Relaxed structures from a DFT study of interstitial K in As2Se3 (P21/c)

They can include metastable forms and reference structures, such as a clean host or a free molecule. Learned potentials proposed many of the starting structures, and made any amorphous part.

A periodic cell (As24KSe36, charge +1), relaxed in r2SCAN+rVV10:
61
Lattice="0 9.9959 0 0.1042 0 12.0943 12.9675 0 0.0064" pbc="T T T"
As 8.195 6.609 0.199
As 3.78 6.647 0.28
As 12.396 6.769 0.261
K 2.375 0.221 0.698
Se 4.856 8.629 1.136
Se 8.766 8.686 1.248
Se 6.273 1.983 1.42
Se 10.632 2.063 1.43
Se 1.851 3.029 1.426
Se 12.704 8.845 1.411
Se 6.731 5.729 1.957
Se 10.907 5.829 1.961
Se 2.185 6.195 2.048
As 6.194 7.85 2.985
As 10.263 7.923 3
As 1.474 8.257 3.043
As 9.127 2.987 3.133
As 4.902 3.051 3.155
As 0.297 3.358 3.284
Se 8.599 0.832 4.104
Se 4.166 0.938 4.054
Se 12.932 1.074 4.054
Se 4.597 7.001 4.619
Se 8.879 6.88 4.72
Se 0.234 7.11 4.747
Se 6.457 3.719 4.87
Se 10.592 3.783 4.897
Se 2.03 3.924 4.883
As 11.353 1.7 5.825
As 2.667 1.792 5.777
As 7.133 1.645 5.868
As 6.027 8.175 6.242
As 10.291 8.168 6.267
As 1.698 8.296 6.345
Se 6.58 6.1 7.298
Se 11.073 6.131 7.272
Se 2.37 6.202 7.287
Se 4.145 2.937 7.391
Se 8.578 2.858 7.455
Se 12.738 2.886 7.468
Se 8.794 8.965 7.998
Se 4.518 9.057 7.959
Se 0.176 9.06 8.071
As 8.231 6.815 8.932
As 3.991 6.913 8.937
As 12.566 6.906 9.005
As 2.776 1.962 9.137
As 7.147 1.875 9.176
As 11.337 1.865 9.19
Se 10.634 4.006 10.062
Se 2.176 4.106 10.067
Se 6.631 4.033 10.156
Se 4.494 1.23 10.715
Se 2.536 7.827 10.71
Se 6.857 7.794 10.695
Se 11.092 7.899 10.687
Se 8.645 1.086 10.922
Se 12.916 1.308 10.968
As 0.437 3.548 11.686
As 9.251 3.186 11.903
As 5.082 3.257 11.862

A periodic cell (As24KSe36, charge -1), relaxed in r2SCAN+rVV10:
61
Lattice="0 9.9959 0 0.1042 0 12.0943 12.9675 0 0.0064" pbc="T T T"
As 8.145 6.738 0.036
As 3.635 6.504 0.054
As 12.402 6.913 0.068
Se 4.734 8.412 0.974
Se 8.701 8.806 1.144
Se 0.069 8.938 1.183
Se 1.705 2.691 1.332
Se 6.372 2.061 1.491
Se 10.633 2.089 1.458
Se 6.679 5.571 1.755
Se 10.943 5.981 1.792
Se 2.089 5.945 1.856
K 3.416 0.658 2.33
As 6.078 7.649 2.828
As 1.598 8.059 2.846
As 10.279 8.074 2.799
As 9.132 3.047 3.175
As 5.102 3.35 3.174
As 0.496 3.292 3.364
Se 12.967 1.051 4.136
Se 8.623 0.887 4.156
Se 4.542 6.861 4.547
Se 8.953 7.006 4.549
Se 0.268 7.099 4.606
Se 2.325 3.783 4.849
Se 6.643 3.824 4.862
Se 10.664 3.839 4.883
Se 4.696 0.7 4.981
As 11.39 1.787 5.876
As 7.168 1.694 5.962
As 2.88 1.729 6.075
As 5.905 8.192 6.135
As 10.298 8.319 6.126
As 1.774 8.284 6.196
Se 2.306 6.182 7.221
Se 11.05 6.287 7.172
Se 6.544 6.111 7.26
Se 12.783 3.01 7.479
Se 8.633 3.074 7.52
Se 4.157 3.072 7.691
Se 8.703 9.085 7.764
Se 4.41 9.025 7.861
Se 0.246 9.18 7.881
As 8.186 6.917 8.811
As 3.921 6.89 8.894
As 12.568 7.075 8.873
As 7.186 2.043 9.164
As 11.302 2 9.15
As 2.727 2.076 9.375
Se 10.698 4.13 10.133
Se 2.004 4.235 10.188
Se 6.636 4.152 10.195
Se 6.82 7.908 10.542
Se 11.115 8.114 10.543
Se 2.526 7.962 10.622
Se 8.699 1.179 10.862
Se 12.854 1.339 10.908
Se 4.342 1.304 11.009
As 0.276 3.533 11.773
As 9.275 3.232 11.934
As 5.17 3.341 12.004

A periodic cell (As24KSe36, charge -1), relaxed in r2SCAN+rVV10:
61
Lattice="0 9.9959 0 0.1042 0 12.0943 12.9675 0 0.0064" pbc="T T T"
As 8.311 6.58 0.11
As 12.392 6.741 0.292
Se 4.764 8.147 0.766
Se 8.755 8.642 1.244
K 2.57 0.006 1.389
Se 6.269 1.941 1.437
Se 2.032 2.848 1.414
Se 10.711 1.972 1.494
Se 12.679 8.766 1.516
Se 6.86 5.533 1.81
Se 10.841 5.75 1.931
Se 1.873 5.86 2.091
As 6.049 7.634 2.691
As 10.234 7.828 3.003
As 9.234 2.926 3.199
As 4.963 3.138 3.165
As 1.309 7.85 3.206
As 0.685 3.671 3.28
Se 8.595 0.792 4.148
Se 4.362 1.004 4.127
Se 0.257 1.139 4.108
Se 4.519 6.891 4.437
Se 8.828 6.818 4.726
Se 10.716 3.685 4.937
Se 6.541 3.777 4.893
Se 2.395 4.017 4.902
Se 0.049 6.89 4.965
As 11.598 1.601 5.79
As 7.105 1.66 5.874
As 2.824 1.802 5.857
As 5.817 8.247 6.038
As 10.302 8.106 6.212
As 1.745 8.25 6.403
Se 4.193 9.487 7.261
Se 10.991 6.111 7.363
Se 6.173 6.26 7.401
Se 8.589 2.789 7.479
Se 12.863 2.866 7.496
Se 4.232 3.044 7.521
Se 2.518 6.257 7.53
Se 8.723 8.941 7.872
Se 0.13 9.088 8.049
As 8.121 6.803 8.766
As 12.551 6.942 9.022
As 7.182 1.801 9.209
As 11.495 1.826 9.224
As 2.821 1.964 9.165
As 3.949 7.339 9.213
Se 10.774 3.945 10.15
Se 2.065 4.108 10.063
Se 6.706 3.958 10.173
Se 6.977 7.797 10.637
Se 11.092 7.927 10.702
Se 2.179 8.044 10.77
Se 8.731 1.012 10.911
Se 4.361 1.221 10.879
Se 13.051 1.22 11.01
As 3.589 6.341 11.653
As 0.524 3.444 11.811
As 9.351 3.077 11.95
As 5.139 3.261 11.893

A periodic cell (As24KSe36, charge +1), relaxed in HSE06:
61
Lattice="0 9.9959 0 0.1042 0 12.0943 12.9675 0 0.0064" pbc="T T T"
As 8.181 6.619 0.213
As 3.787 6.647 0.296
As 12.372 6.775 0.269
K 2.368 0.224 0.684
Se 4.855 8.619 1.137
Se 8.75 8.688 1.248
Se 6.25 2.015 1.419
Se 10.617 2.09 1.438
Se 1.846 3.02 1.43
Se 12.713 8.836 1.402
Se 6.722 5.752 1.956
Se 10.882 5.859 1.955
Se 2.17 6.198 2.036
As 6.186 7.858 2.979
As 10.248 7.939 2.986
As 1.465 8.248 3.024
As 9.136 2.999 3.145
As 4.907 3.062 3.162
As 0.328 3.374 3.295
Se 8.598 0.866 4.11
Se 4.181 0.97 4.077
Se 12.936 1.115 4.055
Se 4.619 7.023 4.627
Se 8.893 6.903 4.711
Se 0.259 7.134 4.751
Se 6.458 3.718 4.87
Se 10.596 3.768 4.903
Se 2.054 3.924 4.883
As 11.36 1.701 5.816
As 2.667 1.803 5.776
As 7.122 1.653 5.857
As 6.031 8.169 6.255
As 10.291 8.167 6.266
As 1.702 8.291 6.358
Se 6.594 6.107 7.294
Se 11.057 6.144 7.272
Se 2.364 6.21 7.298
Se 4.125 2.912 7.397
Se 8.552 2.829 7.452
Se 12.721 2.868 7.47
Se 8.787 8.931 7.989
Se 4.521 9.027 7.961
Se 0.168 9.038 8.062
As 8.225 6.803 8.932
As 3.984 6.904 8.936
As 12.551 6.904 8.993
As 2.772 1.956 9.149
As 7.155 1.862 9.185
As 11.344 1.856 9.192
Se 10.647 3.975 10.073
Se 2.192 4.09 10.074
Se 6.638 4.004 10.154
Se 4.488 1.236 10.709
Se 2.555 7.793 10.711
Se 6.869 7.773 10.689
Se 11.101 7.878 10.683
Se 8.651 1.092 10.917
Se 12.919 1.326 10.955
As 0.463 3.537 11.681
As 5.082 3.25 11.841
As 9.259 3.175 11.897

A periodic cell (As24KSe36, charge -1), relaxed in HSE06:
61
Lattice="0 9.9959 0 0.1042 0 12.0943 12.9675 0 0.0064" pbc="T T T"
As 3.64 6.503 0.063
As 8.155 6.721 0.053
As 12.406 6.908 0.082
Se 4.742 8.396 0.986
Se 8.7 8.789 1.142
Se 0.063 8.919 1.193
Se 1.683 2.724 1.355
Se 6.39 2.129 1.464
Se 10.62 2.139 1.457
Se 6.688 5.571 1.733
Se 2.089 5.97 1.846
Se 10.947 6.008 1.793
K 3.444 0.68 2.329
As 6.1 7.631 2.819
As 1.596 8.069 2.842
As 10.28 8.088 2.795
As 9.123 3.05 3.176
As 5.111 3.374 3.156
As 0.5 3.319 3.389
Se 8.621 0.904 4.145
Se 12.93 1.101 4.136
Se 4.577 6.854 4.535
Se 8.979 7.029 4.546
Se 0.278 7.12 4.6
Se 2.341 3.753 4.85
Se 6.637 3.803 4.861
Se 10.632 3.838 4.889
Se 4.681 0.684 5.018
As 7.174 1.702 5.947
As 11.36 1.795 5.865
As 2.876 1.721 6.09
As 5.897 8.177 6.131
As 10.3 8.306 6.143
As 1.773 8.263 6.197
Se 6.564 6.121 7.243
Se 2.309 6.175 7.211
Se 11.062 6.29 7.173
Se 8.647 3.041 7.515
Se 12.732 2.983 7.485
Se 4.119 3.064 7.694
Se 4.388 8.985 7.834
Se 8.701 9.061 7.774
Se 0.254 9.146 7.874
As 8.179 6.926 8.809
As 3.907 6.874 8.881
As 12.577 7.061 8.869
As 7.212 2.032 9.157
As 11.282 1.996 9.169
As 2.733 2.089 9.393
Se 10.661 4.111 10.124
Se 6.656 4.13 10.175
Se 2.004 4.221 10.215
Se 11.145 8.08 10.544
Se 2.537 7.925 10.617
Se 6.818 7.863 10.565
Se 8.7 1.202 10.872
Se 12.836 1.369 10.92
Se 4.356 1.341 11.01
As 0.273 3.545 11.774
As 9.262 3.249 11.932
As 5.191 3.374 11.973

A periodic cell (As24KSe36, charge -1), relaxed in HSE06:
61
Lattice="0 9.9959 0 0.1042 0 12.0943 12.9675 0 0.0064" pbc="T T T"
As 8.312 6.563 0.116
As 12.398 6.737 0.304
Se 4.755 8.122 0.75
Se 8.757 8.614 1.24
K 2.6 0.005 1.379
Se 6.258 1.979 1.433
Se 2.018 2.86 1.413
Se 10.69 2.007 1.485
Se 12.71 8.741 1.535
Se 6.857 5.543 1.799
Se 10.85 5.768 1.933
Se 1.861 5.846 2.121
As 6.043 7.621 2.682
As 10.227 7.829 2.993
As 9.237 2.945 3.201
As 4.974 3.143 3.173
As 1.305 7.842 3.22
As 0.686 3.669 3.284
Se 8.604 0.823 4.135
Se 0.261 1.189 4.106
Se 4.372 1.035 4.159
Se 4.542 6.887 4.436
Se 8.848 6.838 4.717
Se 10.707 3.697 4.938
Se 6.55 3.767 4.888
Se 2.401 4.011 4.891
Se 0.042 6.901 4.978
As 11.596 1.628 5.775
As 7.116 1.658 5.859
As 2.826 1.828 5.856
As 5.82 8.247 6.028
As 10.3 8.095 6.22
As 1.72 8.216 6.405
Se 4.191 9.479 7.23
Se 11.002 6.122 7.372
Se 6.175 6.285 7.403
Se 8.578 2.761 7.479
Se 12.84 2.842 7.505
Se 4.22 3.029 7.511
Se 2.53 6.261 7.546
Se 8.722 8.916 7.864
Se 0.138 9.059 8.058
As 8.105 6.8 8.766
As 12.548 6.941 9.034
As 7.183 1.793 9.208
As 11.499 1.806 9.236
As 2.825 1.976 9.166
As 3.924 7.375 9.223
Se 10.759 3.909 10.139
Se 2.076 4.091 10.066
Se 6.715 3.935 10.179
Se 6.979 7.761 10.65
Se 11.11 7.901 10.727
Se 2.161 8.034 10.762
Se 8.725 1.03 10.908
Se 4.369 1.242 10.866
Se 13.053 1.235 11.009
As 3.579 6.353 11.655
As 0.529 3.447 11.792
As 9.344 3.084 11.938
As 5.135 3.268 11.881

A periodic cell (As24KSe36, charge +1), relaxed in DD-RSH-CAM:
61
Lattice="0 9.9959 0 0.1042 0 12.0943 12.9675 0 0.0064" pbc="T T T"
As 8.182 6.621 0.215
As 3.787 6.649 0.296
As 12.374 6.777 0.27
K 2.367 0.224 0.682
Se 4.852 8.621 1.139
Se 8.75 8.689 1.25
Se 6.248 2.014 1.418
Se 10.616 2.089 1.437
Se 1.847 3.019 1.429
Se 12.715 8.837 1.403
Se 6.722 5.755 1.957
Se 10.884 5.861 1.956
Se 2.171 6.2 2.036
As 6.184 7.859 2.979
As 10.249 7.941 2.986
As 1.465 8.248 3.026
As 9.137 2.999 3.144
As 4.908 3.062 3.162
As 0.33 3.375 3.293
Se 8.597 0.868 4.11
Se 4.179 0.971 4.076
Se 12.936 1.117 4.055
Se 4.62 7.022 4.627
Se 8.895 6.902 4.711
Se 0.261 7.133 4.752
Se 6.458 3.719 4.869
Se 10.597 3.769 4.901
Se 2.053 3.926 4.882
As 11.36 1.703 5.815
As 2.666 1.805 5.774
As 7.121 1.654 5.856
As 6.031 8.167 6.257
As 10.291 8.165 6.267
As 1.703 8.289 6.36
Se 6.593 6.106 7.296
Se 11.058 6.142 7.273
Se 2.365 6.208 7.3
Se 4.124 2.914 7.396
Se 8.549 2.829 7.452
Se 12.719 2.869 7.47
Se 8.787 8.929 7.989
Se 4.522 9.025 7.962
Se 0.169 9.037 8.062
As 8.222 6.803 8.933
As 3.983 6.904 8.937
As 12.55 6.904 8.994
As 2.773 1.956 9.148
As 7.154 1.861 9.185
As 11.345 1.854 9.192
Se 10.647 3.973 10.071
Se 2.19 4.089 10.073
Se 6.638 4.002 10.154
Se 4.487 1.235 10.709
Se 2.555 7.795 10.712
Se 6.87 7.775 10.691
Se 11.102 7.879 10.684
Se 8.651 1.09 10.915
Se 12.92 1.324 10.954
As 0.463 3.535 11.681
As 5.081 3.248 11.84
As 9.259 3.172 11.894

A periodic cell (As24KSe36, charge -1), relaxed in DD-RSH-CAM:
61
Lattice="0 9.9959 0 0.1042 0 12.0943 12.9675 0 0.0064" pbc="T T T"
As 3.638 6.504 0.062
As 8.154 6.724 0.055
As 12.406 6.91 0.083
Se 4.742 8.395 0.986
Se 8.7 8.79 1.143
Se 0.062 8.92 1.196
Se 1.686 2.721 1.355
Se 6.386 2.126 1.468
Se 10.619 2.137 1.456
Se 6.689 5.57 1.735
Se 2.09 5.972 1.846
Se 10.947 6.01 1.793
K 3.443 0.675 2.323
As 6.098 7.63 2.818
As 1.594 8.069 2.844
As 10.279 8.089 2.795
As 9.126 3.051 3.176
As 5.113 3.371 3.161
As 0.503 3.32 3.388
Se 8.623 0.905 4.145
Se 12.929 1.103 4.135
Se 4.578 6.854 4.535
Se 8.98 7.029 4.545
Se 0.279 7.118 4.602
Se 2.342 3.756 4.85
Se 6.639 3.802 4.864
Se 10.633 3.84 4.888
Se 4.683 0.69 5.012
As 7.176 1.7 5.947
As 11.36 1.797 5.864
As 2.877 1.725 6.088
As 5.897 8.178 6.132
As 10.299 8.304 6.143
As 1.774 8.262 6.199
Se 6.559 6.122 7.245
Se 2.308 6.175 7.212
Se 11.061 6.29 7.174
Se 8.645 3.043 7.514
Se 12.731 2.983 7.485
Se 4.119 3.066 7.693
Se 4.386 8.986 7.83
Se 8.7 9.06 7.771
Se 0.254 9.144 7.875
As 8.176 6.925 8.809
As 3.907 6.876 8.88
As 12.576 7.061 8.87
As 7.212 2.033 9.156
As 11.285 1.994 9.169
As 2.733 2.089 9.392
Se 10.663 4.107 10.124
Se 6.655 4.128 10.176
Se 2.003 4.219 10.215
Se 11.146 8.081 10.544
Se 2.539 7.927 10.616
Se 6.819 7.865 10.566
Se 8.699 1.199 10.87
Se 12.837 1.366 10.92
Se 4.355 1.341 11.009
As 0.273 3.541 11.775
As 9.263 3.246 11.93
As 5.191 3.372 11.974

A periodic cell (As24KSe36, charge -1), relaxed in DD-RSH-CAM:
61
Lattice="0 9.9959 0 0.1042 0 12.0943 12.9675 0 0.0064" pbc="T T T"
As 8.312 6.566 0.117
As 12.4 6.739 0.305
Se 4.753 8.121 0.754
Se 8.757 8.616 1.241
K 2.599 0.006 1.377
Se 6.256 1.979 1.433
Se 2.016 2.859 1.413
Se 10.689 2.006 1.484
Se 12.712 8.74 1.538
Se 6.858 5.544 1.8
Se 10.85 5.771 1.932
Se 1.863 5.848 2.12
As 6.042 7.62 2.683
As 10.226 7.831 2.993
As 9.238 2.946 3.2
As 4.974 3.144 3.173
As 1.307 7.841 3.221
As 0.688 3.669 3.284
Se 8.604 0.825 4.134
Se 0.261 1.193 4.106
Se 4.371 1.036 4.158
Se 4.543 6.884 4.437
Se 8.85 6.838 4.716
Se 10.706 3.699 4.937
Se 6.55 3.767 4.887
Se 2.402 4.011 4.892
Se 0.043 6.9 4.978
As 11.596 1.63 5.774
As 7.116 1.658 5.857
As 2.826 1.827 5.854
As 5.818 8.246 6.029
As 10.3 8.094 6.221
As 1.719 8.216 6.406
Se 4.187 9.477 7.229
Se 11.003 6.121 7.373
Se 6.173 6.285 7.405
Se 8.577 2.76 7.478
Se 12.839 2.842 7.505
Se 4.218 3.028 7.51
Se 2.53 6.261 7.544
Se 8.721 8.913 7.864
Se 0.139 9.059 8.059
As 8.101 6.801 8.769
As 12.547 6.941 9.034
As 7.184 1.791 9.207
As 11.5 1.804 9.236
As 2.827 1.977 9.167
As 3.925 7.374 9.217
Se 10.758 3.906 10.138
Se 2.075 4.092 10.067
Se 6.715 3.933 10.179
Se 6.977 7.762 10.653
Se 11.113 7.904 10.729
Se 2.165 8.034 10.76
Se 8.726 1.028 10.906
Se 4.367 1.244 10.868
Se 13.055 1.232 11.007
As 3.577 6.352 11.658
As 0.528 3.444 11.791
As 9.344 3.081 11.936
As 5.136 3.269 11.881
